Relaxed structures: Ge2SbAlS5

Biaxial strain was applied to a sheet of Ge2SbAlS5 in its plane. Positive strain is tensile. Only the atoms relaxed in the strained cells.

A sheet of Ge2SbAlS5, unstable to distortion according to a learned potential, relaxed in PBEsol (GPAW):
9
Lattice="3.7013 0 0 -1.8506 3.2054 0 0 0 25.4289" pbc="T T F"
S 1.851 1.068 6.58
Al 0 0 7.615
S 0 2.137 9.209
Ge 1.851 1.068 10.785
S 0 0 12.331
Ge 0 2.137 13.917
S 1.851 1.068 15.452
Sb 0 0 17.337
S 0 2.137 18.838

A sheet of Ge2SbAlS5, -1.6% biaxial strain in its plane, relaxed in PBEsol (GPAW):
9
Lattice="3.642 0 0 -1.821 3.1541 0 0 0 25.4289" pbc="T T F"
S 1.821 1.051 6.494
Al 0 0 7.557
S 0 2.103 9.158
Ge 1.821 1.051 10.763
S 0 0 12.329
Ge 0 2.103 13.936
S 1.821 1.051 15.488
Sb 0 0 17.404
S 0 2.103 18.935

A sheet of Ge2SbAlS5, -0.8% biaxial strain in its plane, relaxed in PBEsol (GPAW):
9
Lattice="3.6716 0 0 -1.8358 3.1797 0 0 0 25.4289" pbc="T T F"
S 1.836 1.06 6.537
Al 0 0 7.585
S 0 2.12 9.183
Ge 1.836 1.06 10.774
S 0 0 12.33
Ge 0 2.12 13.927
S 1.836 1.06 15.471
Sb 0 0 17.371
S 0 2.12 18.887

A sheet of Ge2SbAlS5, +0.8% biaxial strain in its plane, relaxed in PBEsol (GPAW):
9
Lattice="3.7309 0 0 -1.8654 3.231 0 0 0 25.4289" pbc="T T F"
S 1.865 1.077 6.623
Al 0 0 7.644
S 0 2.154 9.234
Ge 1.865 1.077 10.796
S 0 0 12.332
Ge 0 2.154 13.907
S 1.865 1.077 15.434
Sb 0 0 17.305
S 0 2.154 18.791

A sheet of Ge2SbAlS5, +1.6% biaxial strain in its plane, relaxed in PBEsol (GPAW):
9
Lattice="3.7605 0 0 -1.8802 3.2567 0 0 0 25.4289" pbc="T T F"
S 1.88 1.086 6.667
Al 0 0 7.674
S 0 2.171 9.258
Ge 1.88 1.086 10.807
S 0 0 12.332
Ge 0 2.171 13.897
S 1.88 1.086 15.415
Sb 0 0 17.272
S 0 2.171 18.743
